Triclinic CuCd2As2O8 from first principles

This crystal was modelled from CuZn2As2O8 (P-1) by replacing Zn by Cd.

Structure relaxed by r2SCAN in our DFT code. Also run on that structure: the hybrid HSE06 (VASP). Relaxed separately: PBEsol (our DFT code).

Computing times, on virtual CPUs of a shared Intel Xeon server
Method | k-points | One run
r2SCAN (our DFT code) | 5×5×4 | 4.4 min on 2 CPUs
PBEsol (our DFT code) | 5×5×4 | 2.4 min on 2 CPUs
mTASK (VASP) | 5×5×4 | not given
r2SCAN+rVV10 (our DFT code) | 5×5×4 | 1.9 min on 2 CPUs
TPSSh (VASP) | 3×3×2 | not given
HSE06 (VASP) | 3×3×2 | not given
PBEsol+DMFT (w2dynamics) | 8×6×6 | not given
One run is the wall time to compute the 13-atom cell from scratch, at fixed geometry with those k-points, plus any analysis of its bands, orbitals and charges, which differs between methods. DMFT's k-points and times are for primitive cells, which can have fewer atoms, and one run covers its bands and all the iterations of its loop.

Bulk CuCd2As2O8 was computed with parallel spins. At its relaxed geometry under PBEsol, the lower of two antiparallel starts ends within 15 meV per magnetic atom, so the true order is left open.

Band gap (eV): r2SCAN gives 1.72, HSE06 gives 3.59, PBEsol gives 0.73
Formation energy (eV/atom): r2SCAN gives −1.331, PBEsol gives −1.176
Spin moment per atom (μB): r2SCAN gives 0.08, HSE06 gives 0.08, PBEsol gives 0.08
Volume per atom (Å³): r2SCAN gives 13.64, PBEsol gives 13.65
Bulk modulus (GPa): PBEsol gives 62
Harmonic-mean hole mass (m_e): PBEsol gives 2.84

In r2SCAN the valence edge is mainly O p and Cu d; the conduction edge is mainly Cu d and O p. Dynamical mean-field theory (PBEsol+DMFT in w2dynamics; U = 9.4 eV and J = 0.98 eV on Cu d; a static U of 2 eV on As p and 8 eV on O p) describes the paramagnet at 600 K. Such results depend on U and J, and a gap is typically 0.6 eV off. The paramagnet is an insulator, whose states are 60% Cu d just below the gap and 70% just above. It has a gap of about 3.5 eV and unscreened d moments of up to 0.9 μB.

At 0 K, r2SCAN finds no imaginary vibration at the zone centre.

The crystal is triclinic (P-1). Its primitive cell in extended XYZ format, in Å:
13
Lattice="4.9367 0.0141 0.0566 1.9443 5.4028 -0.1653 0.4505 2.3276 6.5792" pbc="T T T"
O 2.499 4.961 4.287
O 4.833 2.784 2.183
O 1.54 1.147 0.036
O 5.792 6.597 6.435
O 2.824 4.078 0.971
O 4.508 3.667 5.499
O 2.42 2.189 4.247
O 4.911 5.556 2.224
Cu 0 0 0
Cd 2.063 2.188 2.028
Cd 5.269 5.557 4.443
As 2.841 3.561 5.137
As 4.49 4.183 1.333